Magnetic moments of K2MnF5 (C2/m)

The starting structure is that of K2FeF5 (C2/m), with Fe replaced by Mn.

Method
VASP relaxed the atoms and the lattice in PBE+U, with PBE PAW potentials (F, K_sv, Mn_pv), a 520 eV cutoff, Gaussian smearing of 0.05 eV, U = 3.9 eV on Mn d and 4×4×4 k-points along the computed cell's own vectors. r2SCAN was run once at that geometry, with no U, from the same starting spins. The spins are collinear and spin–orbit coupling is left out, so no moment has an orbital part. An atom's moment is the part within a sphere round it, so the atoms' moments needn't add up to the cell's. In a test, such moments on V to Ni lay typically 0.2 to 0.4 μB from measured ordered moments. In a test, a search of spin orders like the one below ended with antiparallel spins for three in four known antiferromagnets, and with parallel ones for seven in eight ferromagnets.

Computing times, on virtual CPUs of a shared Intel Xeon server
Method | k-points | Work | Runs | Total CPU time
PBE+U (VASP) | 4×4×4 | 1 cell of 16 atoms, relaxed | 3 | 76 min
r2SCAN (VASP) | 4×4×4 | 1 cell of 16 atoms, fixed geometry | 1 | 72 min
A total includes any relaxation, mostly from another method's geometry, and further runs for band edges, spin states, other properties or references, whose cells and meshes can differ.

A machine-learned potential finds that the relaxed structure, once disturbed, distorts and gains about 7 meV per atom or more. The PBE+U formation energy is against the pure elements, each relaxed by the same method but with no U on Mn. It includes the fitted corrections of Wang et al. (2021) that the Materials Project uses: −0.462 eV for each F and −1.668 eV for each Mn. In a test on known compounds, such values lay typically 0.05 eV per atom from measured enthalpies, and over 0.18 in one case of ten. It doesn't show whether the crystal is stable against other compounds.

Structure
The crystal is monoclinic (C2/m). Its 16-atom cell in fractional coordinates:
a, b, c = 7.148, 7.148, 7.51 Å; α, β, γ = 114.22°, 114.22°, 49.18°
F 0.5 0 0.5
F 0 0.5 0.5
F 0.9437 0.9437 0.6846
F 0.0563 0.0563 0.3154
F 0.6616 0.6616 0.7021
F 0.3384 0.3384 0.2979
F 0.6182 0.103 0.9174
F 0.103 0.6182 0.9174
F 0.3818 0.897 0.0826
F 0.897 0.3818 0.0826
K 0.5281 0.5281 0.2422
K 0.4719 0.4719 0.7578
K 0.8279 0.8279 0.206
K 0.1721 0.1721 0.794
Mn 0.8089 0.8089 0.7138
Mn 0.1911 0.1911 0.2862

Spin moments in μB, in the same order of atoms:
PBE+U: 0.03 0.03 −0.01 −0.01 −0.02 −0.02 0.03 0.03 0.03 0.03 0.00 0.00 0.00 0.00 3.83 3.83
r2SCAN: 0.03 0.03 0.00 0.00 0.00 0.00 0.05 0.05 0.05 0.05 0.00 0.00 0.00 0.00 3.76 3.76

Results
Net spin moment of the 16-atom cell: PBE+U gives 8.00 μB, r2SCAN gives 8.00 μB
Formation energy: PBE+U gives −2.978 eV/atom
Volume: PBE+U gives 16.20 Å³ per atom

In PBE+U the state given has parallel spins, and a gap at the computed k-points. Its spins started with sizes of 5 μB on Mn. The crystal was first relaxed from a start with parallel spins, and one other pattern of signs was then tried at that geometry. The first state is the one given. The other had antiparallel spins that cancel, and lay 9 meV per atom of Mn above it. So small a difference leaves the true order open. The relaxation kept the symmetry of the atoms and their starting spins. Any distortions of under 0.02 Å were then averaged out.